Relaxed structures: La3NPBi

Films of La3NPBi with (010) faces were cut to different thicknesses. Each has the bulk's composition, and bare surfaces. Indices refer to the conventional cell of the ordered crystal (P21/m). The in-plane lattice was held at the bulk's, and all atoms relaxed.

The (010) surface of La3NPBi (P21/m), 4.3 Å film, relaxed in r2SCAN:
12
Lattice="9.714 0.0509 0 -2.225 8.8279 0 0 0 15.1551" pbc="T T F"
La 1.671 5.071 5.774
Bi 5.12 5.148 6.251
N -0.3 4.422 6.355
P 1.111 7.756 6.766
La 4.12 1.755 6.885
La 8.137 6.085 7.234
La -0.648 2.794 7.921
La 3.369 7.123 8.27
P 6.378 1.123 8.389
N 7.789 4.457 8.8
Bi 2.37 3.73 8.904
La 5.818 3.808 9.381

The (010) surface of La3NPBi (P21/m), 4.3 Å film, relaxed in PBEsol:
12
Lattice="9.552 0 0 -2.2333 8.675 0 0 0 15.1551" pbc="T T F"
La 1.637 4.958 5.756
Bi 5.041 5.019 6.297
N -0.331 4.353 6.355
P 1.086 7.597 6.75
La 4.031 1.722 6.869
La 8.012 5.967 7.283
La -0.694 2.708 7.872
La 3.288 6.953 8.286
P 6.233 1.078 8.405
N 7.65 4.322 8.8
Bi 2.278 3.656 8.858
La 5.681 3.717 9.399

The (010) surface of La3NPBi (P21/m), 6.5 Å film, relaxed in r2SCAN:
18
Lattice="9.714 0.0509 0 -2.225 8.8279 0 0 0 17.3102" pbc="T T F"
P 5.672 1.587 6.378
La 3.208 0.545 6.519
La 8.657 2.978 6.643
La 2.028 5.329 6.641
N -0.072 4.941 6.664
Bi 5.624 6.319 7.069
Bi 1.859 2.58 8.655
La 5.408 3.446 8.655
N 7.799 3.443 8.655
La -1.118 5.856 8.655
P 1.526 7.504 8.655
La 4.241 8.765 8.655
Bi 5.624 6.319 10.241
N -0.072 4.941 10.646
La 8.657 2.978 10.667
La 2.028 5.329 10.67
La 3.208 0.545 10.791
P 5.672 1.587 10.932

The (010) surface of La3NPBi (P21/m), 6.5 Å film, relaxed in PBEsol:
18
Lattice="9.552 0 0 -2.2333 8.675 0 0 0 17.3102" pbc="T T F"
P 5.513 1.577 6.377
La 3.114 0.442 6.578
La 8.475 2.841 6.651
N -0.083 4.83 6.684
La 2.028 5.207 6.67
Bi 5.525 6.247 7.091
La 6.406 0.034 8.655
Bi 1.769 2.494 8.655
N 7.617 3.294 8.655
La 5.246 3.387 8.655
La -1.088 5.749 8.655
P 1.538 7.312 8.655
Bi 5.525 6.247 10.219
N -0.083 4.83 10.626
La 2.028 5.207 10.64
La 3.114 0.442 10.732
La 8.475 2.841 10.659
P 5.513 1.577 10.933
